Computed properties of K2InBiCl6 (R3)

The starting structure is a calculated one from the Alexandria database (agm004963619).

Method
VASP relaxed the cell in HSE06, with PBE PAW potentials (Cl, K_sv, In_d, Bi_d), a 520 eV cutoff, Gaussian smearing of 0.02 eV, 25% exact exchange screened at 0.2 1/Å, and energies, forces and stresses corrected to twice the k-points along each axis by r2SCAN's change. A copy was also relaxed with r2SCAN (VASP) and the machine-learned potential MACE-MPA-0.

Computing times, on virtual CPUs of a shared Intel Xeon server
Method | k-points | One run
HSE06 (VASP) | 3×3×3 | 4.4 min on 16 CPUs
r2SCAN (VASP) | 4×4×4 | 4.1 min on 2 CPUs
mBJ (VASP) | 4×4×4 | 12 min on 1 CPU
rMGGAC (VASP) | 4×4×4 | 30 min on 2 CPUs
DD-r2SCANH (VASP) | 2×2×2 | 98 s on 6 CPUs
MACE-MPA-0 | n/a | under 1 s on 1 CPU
One run is the wall time to compute the 10-atom cell from scratch, at fixed geometry with those k-points, plus any analysis of its bands, orbitals and charges, which differs between methods. One run of DD-r2SCANH (VASP) leaves out the run for its permittivity. Semilocal runs correct the energies, forces and stresses of HSE06 (VASP) for a coarse k-mesh, and a single run's time leaves them out.

Spin-orbit coupling is left out of the properties listed below, though the crystal holds Bi. The HSE06 k-mesh is coarse, which can put its gap about 0.05 eV off.

Structure
The crystal is trigonal (R3). Its primitive cell in extended XYZ format, in Å:
10
Lattice="3.8634 2.2305 6.7538 -3.8634 2.2305 6.7538 0 -4.4611 6.7538" pbc="T T T"
Cl 2.979 0.086 11.421
Cl -1.415 -2.623 11.421
Cl -1.564 2.537 11.421
Cl 1.195 -1.756 7.81
Cl -2.118 -0.157 7.81
Cl 0.923 1.913 7.81
K 0 0 20.249
K 0 0 10.31
In 0 0 16.065
Bi 0 0 6.108

Properties
Band gap (eV): HSE06 gives 3.29, r2SCAN gives 2.68
Formation energy (eV/atom): HSE06 gives −1.436, r2SCAN gives −1.559, MACE-MPA-0 gives −1.509
Volume per atom (Å³): HSE06 gives 34.92, r2SCAN gives 33.94, MACE-MPA-0 gives 36.09
Bulk modulus (GPa): MACE-MPA-0 gives 16
Harmonic-mean electron mass (m_e): r2SCAN gives 0.986

In HSE06 the gap is direct; the valence edge is mainly Cl p and In s. The hybrid DD-r2SCANH in the program VASP disagrees on the band gap, giving 4.33 eV.

Stability
At 0 K, MACE-MPA-0 finds no imaginary vibration in a supercell of 80 atoms.